Relaxed structures: HfNi2Sn

In HfNi2Sn, one Hf atom in 8 was replaced by Sc, Ti or Ta. All runs used one cell of 32 atoms, in which the atoms and the lattice relaxed.

HfNi2Sn (Fm-3m), relaxed in r2SCAN+SOC:
{"group": "Fm-3m", "cell": {"a": 6.224}, "sites": [["Hf", "4a", 0, 0, 0], ["Ni", "8c", 0.25, 0.25, 0.25], ["Sn", "4b", 0, 0, 0.5]]}

HfNi2Sn (Fm-3m), relaxed in HSE12:
{"group": "Fm-3m", "cell": {"a": 6.221}, "sites": [["Hf", "4a", 0, 0, 0], ["Ni", "8c", 0.25, 0.25, 0.25], ["Sn", "4b", 0, 0, 0.5]]}

Sc substituting for Hf in HfNi2Sn (Fm-3m), 1 in 8, relaxed in r2SCAN:
{"group": "Fm-3m", "cell": {"a": 12.453}, "sites": [["Hf", "4b", 0, 0, 0.5], ["Hf", "24d", 0, 0.25, 0.25], ["Ni", "32f", 0.1246, 0.1246, 0.3754], ["Ni", "32f", 0.1273, 0.1273, 0.1273], ["Sc", "4a", 0, 0, 0], ["Sn", "8c", 0.25, 0.25, 0.25], ["Sn", "24e", 0, 0, 0.2483]]}

Sc substituting for Hf in HfNi2Sn (Fm-3m), 1 in 8, relaxed in PBEsol:
{"group": "Fm-3m", "cell": {"a": 12.397}, "sites": [["Hf", "4b", 0, 0, 0.5], ["Hf", "24d", 0, 0.25, 0.25], ["Ni", "32f", 0.1246, 0.1246, 0.3754], ["Ni", "32f", 0.1271, 0.1271, 0.1271], ["Sc", "4a", 0, 0, 0], ["Sn", "8c", 0.25, 0.25, 0.25], ["Sn", "24e", 0, 0, 0.2482]]}

Sc substituting for Hf in HfNi2Sn (Fm-3m), 1 in 8, relaxed in r2SCAN+SOC:
{"group": "Fm-3m", "cell": {"a": 12.449}, "sites": [["Hf", "4b", 0, 0, 0.5], ["Hf", "24d", 0, 0.25, 0.25], ["Ni", "32f", 0.1247, 0.1247, 0.3753], ["Ni", "32f", 0.1275, 0.1275, 0.1275], ["Sc", "4a", 0, 0, 0], ["Sn", "8c", 0.25, 0.25, 0.25], ["Sn", "24e", 0, 0, 0.2484]]}

Sc substituting for Hf in HfNi2Sn (Fm-3m), 1 in 8, relaxed in HSE06:
{"group": "Fm-3m", "cell": {"a": 12.458}, "sites": [["Hf", "4b", 0, 0, 0.5], ["Hf", "24d", 0, 0.25, 0.25], ["Ni", "32f", 0.1247, 0.1247, 0.3753], ["Ni", "32f", 0.1269, 0.1269, 0.1269], ["Sc", "4a", 0, 0, 0], ["Sn", "8c", 0.25, 0.25, 0.25], ["Sn", "24e", 0, 0, 0.2487]]}

Sc substituting for Hf in HfNi2Sn (Fm-3m), 1 in 8, relaxed in HSE12:
{"group": "Fm-3m", "cell": {"a": 12.438}, "sites": [["Hf", "4b", 0, 0, 0.5], ["Hf", "24d", 0, 0.25, 0.25], ["Ni", "32f", 0.1248, 0.1248, 0.3752], ["Ni", "32f", 0.1269, 0.1269, 0.1269], ["Sc", "4a", 0, 0, 0], ["Sn", "8c", 0.25, 0.25, 0.25], ["Sn", "24e", 0, 0, 0.2489]]}

Ti substituting for Hf in HfNi2Sn (Fm-3m), 1 in 8, relaxed in r2SCAN:
{"group": "Fm-3m", "cell": {"a": 12.417}, "sites": [["Hf", "4b", 0, 0, 0.5], ["Hf", "24d", 0, 0.25, 0.25], ["Ni", "32f", 0.1216, 0.1216, 0.1216], ["Ni", "32f", 0.1249, 0.1249, 0.3751], ["Sn", "8c", 0.25, 0.25, 0.25], ["Sn", "24e", 0, 0, 0.2492], ["Ti", "4a", 0, 0, 0]]}

Ti substituting for Hf in HfNi2Sn (Fm-3m), 1 in 8, relaxed in PBEsol:
{"group": "Fm-3m", "cell": {"a": 12.362}, "sites": [["Hf", "4b", 0, 0, 0.5], ["Hf", "24d", 0, 0.25, 0.25], ["Ni", "32f", 0.1217, 0.1217, 0.1217], ["Ni", "32f", 0.1249, 0.1249, 0.3751], ["Sn", "8c", 0.25, 0.25, 0.25], ["Sn", "24e", 0, 0, 0.2491], ["Ti", "4a", 0, 0, 0]]}

Ti substituting for Hf in HfNi2Sn (Fm-3m), 1 in 8, relaxed in r2SCAN+SOC:
{"group": "Fm-3m", "cell": {"a": 12.412}, "sites": [["Hf", "4b", 0, 0, 0.5], ["Hf", "24d", 0, 0.25, 0.25], ["Ni", "32f", 0.1216, 0.1216, 0.1216], ["Ni", "32f", 0.1249, 0.1249, 0.3751], ["Sn", "8c", 0.25, 0.25, 0.25], ["Sn", "24e", 0, 0, 0.2491], ["Ti", "4a", 0, 0, 0]]}

Ti substituting for Hf in HfNi2Sn (Fm-3m), 1 in 8, relaxed in HSE06:
{"group": "Fm-3m", "cell": {"a": 12.42}, "sites": [["Hf", "4b", 0, 0, 0.5], ["Hf", "24d", 0, 0.25, 0.25], ["Ni", "32f", 0.1212, 0.1212, 0.1212], ["Ni", "32f", 0.1249, 0.1249, 0.3751], ["Sn", "8c", 0.25, 0.25, 0.25], ["Sn", "24e", 0, 0, 0.2492], ["Ti", "4a", 0, 0, 0]]}

Ti substituting for Hf in HfNi2Sn (Fm-3m), 1 in 8, relaxed in HSE12:
{"group": "Fm-3m", "cell": {"a": 12.4}, "sites": [["Hf", "4b", 0, 0, 0.5], ["Hf", "24d", 0, 0.25, 0.25], ["Ni", "32f", 0.1212, 0.1212, 0.1212], ["Ni", "32f", 0.1248, 0.1248, 0.3752], ["Sn", "8c", 0.25, 0.25, 0.25], ["Sn", "24e", 0, 0, 0.2491], ["Ti", "4a", 0, 0, 0]]}

Ta substituting for Hf in HfNi2Sn (Fm-3m), 1 in 8, relaxed in r2SCAN:
{"group": "Fm-3m", "cell": {"a": 12.436}, "sites": [["Hf", "4b", 0, 0, 0.5], ["Hf", "24d", 0, 0.25, 0.25], ["Ni", "32f", 0.1205, 0.1205, 0.1205], ["Ni", "32f", 0.1252, 0.1252, 0.3748], ["Sn", "8c", 0.25, 0.25, 0.25], ["Sn", "24e", 0, 0, 0.2511], ["Ta", "4a", 0, 0, 0]]}

Ta substituting for Hf in HfNi2Sn (Fm-3m), 1 in 8, relaxed in PBEsol:
{"group": "Fm-3m", "cell": {"a": 12.381}, "sites": [["Hf", "4b", 0, 0, 0.5], ["Hf", "24d", 0, 0.25, 0.25], ["Ni", "32f", 0.1208, 0.1208, 0.1208], ["Ni", "32f", 0.1252, 0.1252, 0.3748], ["Sn", "8c", 0.25, 0.25, 0.25], ["Sn", "24e", 0, 0, 0.2511], ["Ta", "4a", 0, 0, 0]]}

Ta substituting for Hf in HfNi2Sn (Fm-3m), 1 in 8, relaxed in r2SCAN+SOC:
{"group": "Fm-3m", "cell": {"a": 12.43}, "sites": [["Hf", "4b", 0, 0, 0.5], ["Hf", "24d", 0, 0.25, 0.25], ["Ni", "32f", 0.1206, 0.1206, 0.1206], ["Ni", "32f", 0.1253, 0.1253, 0.3747], ["Sn", "8c", 0.25, 0.25, 0.25], ["Sn", "24e", 0, 0, 0.2511], ["Ta", "4a", 0, 0, 0]]}

Ta substituting for Hf in HfNi2Sn (Fm-3m), 1 in 8, relaxed in HSE06:
{"group": "Fm-3m", "cell": {"a": 12.438}, "sites": [["Hf", "4b", 0, 0, 0.5], ["Hf", "24d", 0, 0.25, 0.25], ["Ni", "32f", 0.1209, 0.1209, 0.1209], ["Ni", "32f", 0.1251, 0.1251, 0.3749], ["Sn", "8c", 0.25, 0.25, 0.25], ["Sn", "24e", 0, 0, 0.2505], ["Ta", "4a", 0, 0, 0]]}

Ta substituting for Hf in HfNi2Sn (Fm-3m), 1 in 8, relaxed in HSE12:
{"group": "Fm-3m", "cell": {"a": 12.416}, "sites": [["Hf", "4b", 0, 0, 0.5], ["Hf", "24d", 0, 0.25, 0.25], ["Ni", "32f", 0.1211, 0.1211, 0.1211], ["Ni", "32f", 0.1251, 0.1251, 0.3749], ["Sn", "8c", 0.25, 0.25, 0.25], ["Sn", "24e", 0, 0, 0.2503], ["Ta", "4a", 0, 0, 0]]}
